Relaxed structures: Au2Ag6Bi

Shear strain was applied to Au2Ag6Bi between [100] and [001]. The strain is the decrease of the right angle between them, in hundredths of a radian. Indices refer to the conventional cell of the ordered crystal (Immm). Only the atoms relaxed in the strained cells.

Au2Ag6Bi (Immm), +0.75% shear strain between [100] and [001], relaxed in r2SCAN:
{"group": "C2/m", "cell": {"a": 12.668, "b": 8.894, "c": 3.093, "beta": 103.7}, "sites": [["Ag", "4g", 0, 0.341, 0], ["Ag", "8j", 0.174, 0.1722, 0.6755], ["Au", "4i", 0.1646, 0.5, 0.6633], ["Bi", "2a", 0, 0, 0]]}

Au2Ag6Bi (Immm), +0.75% shear strain between [100] and [001], relaxed in PBEsol:
{"group": "C2/m", "cell": {"a": 12.424, "b": 8.819, "c": 3.058, "beta": 103.82}, "sites": [["Ag", "4g", 0, 0.3404, 0], ["Ag", "8j", 0.173, 0.1725, 0.6742], ["Au", "4i", 0.1655, 0.5, 0.6644], ["Bi", "2a", 0, 0, 0]]}

Au2Ag6Bi (Immm), +0.75% shear strain between [100] and [001], relaxed in HSE06:
{"group": "C2/m", "cell": {"a": 12.724, "b": 8.942, "c": 3.101, "beta": 103.67}, "sites": [["Ag", "4g", 0, 0.3409, 0], ["Ag", "8j", 0.1736, 0.1713, 0.675], ["Au", "4i", 0.1645, 0.5, 0.6633], ["Bi", "2a", 0, 0, 0]]}

Au2Ag6Bi (Immm), +1.5% shear strain between [100] and [001], relaxed in r2SCAN:
{"group": "C2/m", "cell": {"a": 12.645, "b": 8.894, "c": 3.093, "beta": 103.3}, "sites": [["Ag", "4g", 0, 0.341, 0], ["Ag", "8j", 0.174, 0.1722, 0.6769], ["Au", "4i", 0.1646, 0.5, 0.662], ["Bi", "2a", 0, 0, 0]]}

Au2Ag6Bi (Immm), +1.5% shear strain between [100] and [001], relaxed in PBEsol:
{"group": "C2/m", "cell": {"a": 12.402, "b": 8.819, "c": 3.059, "beta": 103.42}, "sites": [["Ag", "4g", 0, 0.3404, 0], ["Ag", "8j", 0.173, 0.1725, 0.6755], ["Au", "4i", 0.1655, 0.5, 0.6633], ["Bi", "2a", 0, 0, 0]]}

Au2Ag6Bi (Immm), +1.5% shear strain between [100] and [001], relaxed in HSE06:
{"group": "C2/m", "cell": {"a": 12.702, "b": 8.942, "c": 3.101, "beta": 103.27}, "sites": [["Ag", "4g", 0, 0.3409, 0], ["Ag", "8j", 0.1736, 0.1713, 0.6764], ["Au", "4i", 0.1644, 0.5, 0.662], ["Bi", "2a", 0, 0, 0]]}

Au2Ag6Bi (Immm), +2.25% shear strain between [100] and [001], relaxed in r2SCAN:
{"group": "C2/m", "cell": {"a": 12.623, "b": 8.894, "c": 3.093, "beta": 102.89}, "sites": [["Ag", "4g", 0, 0.341, 0], ["Ag", "8j", 0.1741, 0.1722, 0.6784], ["Au", "4i", 0.1646, 0.5, 0.6607], ["Bi", "2a", 0, 0, 0]]}

Au2Ag6Bi (Immm), +2.25% shear strain between [100] and [001], relaxed in PBEsol:
{"group": "C2/m", "cell": {"a": 12.38, "b": 8.819, "c": 3.059, "beta": 103.01}, "sites": [["Ag", "4g", 0, 0.3404, 0], ["Ag", "8j", 0.173, 0.1725, 0.6768], ["Au", "4i", 0.1655, 0.5, 0.6622], ["Bi", "2a", 0, 0, 0]]}

Au2Ag6Bi (Immm), +2.25% shear strain between [100] and [001], relaxed in HSE06:
{"group": "C2/m", "cell": {"a": 12.679, "b": 8.942, "c": 3.101, "beta": 102.86}, "sites": [["Ag", "4g", 0, 0.3408, 0], ["Ag", "8j", 0.1736, 0.1713, 0.6778], ["Au", "4i", 0.1644, 0.5, 0.6608], ["Bi", "2a", 0, 0, 0]]}
